Relaxed structures: AlCoRhNi

In AlCoRhNi, every Rh atom was replaced by Cu, Mo, Ru or Ir. Each began in the structure of AlCoRhNi, and the atoms and the lattice relaxed within its symmetry.

AlCoRhNi (Pmmm), spin-polarized, relaxed in MS-PBEl (VASP):
{"group": "Pmmm", "cell": {"a": 3.454, "b": 3.689, "c": 3.867}, "sites": [["Al", "1a", 0, 0, 0], ["Co", "1g", 0, 0.5, 0.5], ["Ni", "1d", 0.5, 0, 0.5], ["Rh", "1f", 0.5, 0.5, 0]]}

AlCoCuNi (Pmmm), spin-polarized, relaxed in MS-PBEl (VASP):
{"group": "Pmmm", "cell": {"a": 3.225, "b": 3.741, "c": 3.767}, "sites": [["Al", "1a", 0, 0, 0], ["Co", "1d", 0.5, 0, 0.5], ["Cu", "1g", 0, 0.5, 0.5], ["Ni", "1f", 0.5, 0.5, 0]]}

AlCoCuNi (Pmmm), spin-polarized, relaxed in HSE06 (our DFT code) (doubtful):
{"group": "Pmmm", "cell": {"a": 3.174, "b": 3.794, "c": 3.981}, "sites": [["Al", "1a", 0, 0, 0], ["Co", "1d", 0.5, 0, 0.5], ["Cu", "1g", 0, 0.5, 0.5], ["Ni", "1f", 0.5, 0.5, 0]]}

AlCoRuNi (Pmmm), spin-polarized, relaxed in r2SCAN (our DFT code) (doubtful):
{"group": "Pmmm", "cell": {"a": 3.032, "b": 4.004, "c": 4.057}, "sites": [["Al", "1a", 0, 0, 0], ["Co", "1g", 0, 0.5, 0.5], ["Ni", "1d", 0.5, 0, 0.5], ["Ru", "1f", 0.5, 0.5, 0]]}

AlCoRuNi (Pmmm), spin-polarized, relaxed in MS-PBEl (VASP):
{"group": "Pmmm", "cell": {"a": 3.037, "b": 4.01, "c": 4.057}, "sites": [["Al", "1a", 0, 0, 0], ["Co", "1g", 0, 0.5, 0.5], ["Ni", "1d", 0.5, 0, 0.5], ["Ru", "1f", 0.5, 0.5, 0]]}

AlCoRuNi (Pmmm), spin-polarized, relaxed in HSE06 (our DFT code) (doubtful):
{"group": "Pmmm", "cell": {"a": 3.03, "b": 4.06, "c": 4.077}, "sites": [["Al", "1a", 0, 0, 0], ["Co", "1g", 0, 0.5, 0.5], ["Ni", "1d", 0.5, 0, 0.5], ["Ru", "1f", 0.5, 0.5, 0]]}

AlCoIrNi (Pmmm), spin-polarized, relaxed in r2SCAN (our DFT code) (doubtful):
{"group": "Pmmm", "cell": {"a": 3.524, "b": 3.677, "c": 3.807}, "sites": [["Al", "1a", 0, 0, 0], ["Co", "1g", 0, 0.5, 0.5], ["Ir", "1d", 0.5, 0, 0.5], ["Ni", "1f", 0.5, 0.5, 0]]}

AlCoIrNi (Pmmm), spin-polarized, relaxed in MS-PBEl (VASP):
{"group": "Pmmm", "cell": {"a": 3.571, "b": 3.625, "c": 3.793}, "sites": [["Al", "1a", 0, 0, 0], ["Co", "1g", 0, 0.5, 0.5], ["Ir", "1d", 0.5, 0, 0.5], ["Ni", "1f", 0.5, 0.5, 0]]}

AlCoIrNi (Pmmm), spin-polarized, relaxed in HISS (our DFT code) (doubtful):
{"group": "Pmmm", "cell": {"a": 3.462, "b": 3.759, "c": 3.948}, "sites": [["Al", "1a", 0, 0, 0], ["Co", "1g", 0, 0.5, 0.5], ["Ir", "1f", 0.5, 0.5, 0], ["Ni", "1d", 0.5, 0, 0.5]]}
